Crystal record: LaLuAg2O6 (R32)

LaLuAg2O6 was derived from LaCuO3 (R-3c) by replacing 50% of the La by Lu in an ordered pattern, then replacing Cu by Ag.

VASP relaxed the cell in r2SCAN, with PBE PAW potentials (O, Ag, La, Lu), a 520 eV cutoff, Gaussian smearing of 0.02 eV. A copy was also relaxed with the machine-learned potential SevenNet-l3i5 and BEEF-vdW (VASP).

Computing times, on virtual CPUs of a shared Intel Xeon server
Method | k-points | One run
r2SCAN (VASP) | 6×6×6 | 3.9 min on 4 CPUs
BEEF-vdW (VASP) | 6×6×6 | 4.8 min on 1 CPU
HSE06 (VASP) | 3×3×3 | 5.5 min on 8 CPUs
SevenNet-l3i5 | n/a | under 1 s on 1 CPU
One run is the wall time to compute the 10-atom cell from scratch, at fixed geometry with those k-points, plus any analysis of its bands, orbitals and charges, which differs between methods.

A machine-learned potential finds that this structure, once disturbed, distorts and gains at least 73 meV per atom. BEEF-vdW is a GGA with nonlocal correlation for dispersion forces, fitted with surface chemistry in mind.

The crystal is trigonal (R32). Its primitive cell in fractional coordinates:
a, b, c = 5.559, 5.559, 5.559 Å; α, β, γ = 62.85°, 62.85°, 62.85°
O 0.6244 0.8756 0.25
O 0.3431 0.1569 0.75
O 0.25 0.6244 0.8756
O 0.75 0.3431 0.1569
O 0.8756 0.25 0.6244
O 0.1569 0.75 0.3431
Ag 0.9984 0.9984 0.9984
Ag 0.5016 0.5016 0.5016
Lu 0.25 0.25 0.25
La 0.75 0.75 0.75

La has 3 O at 2.36 Å; Lu has 3 O at 2.17 Å; Ag has 6 O at 2.09 to 2.12 Å.

At 0 K, SevenNet-l3i5 finds it unstable, with imaginary vibration at the zone centre (down to 155i cm⁻¹).

Formation energy (eV/atom): r2SCAN gives −1.841, SevenNet-l3i5 gives −1.617, BEEF-vdW gives −1.651
Volume per atom (Å³): r2SCAN gives 12.92, SevenNet-l3i5 gives 13.25, BEEF-vdW gives 13.58

It has no band gap in r2SCAN.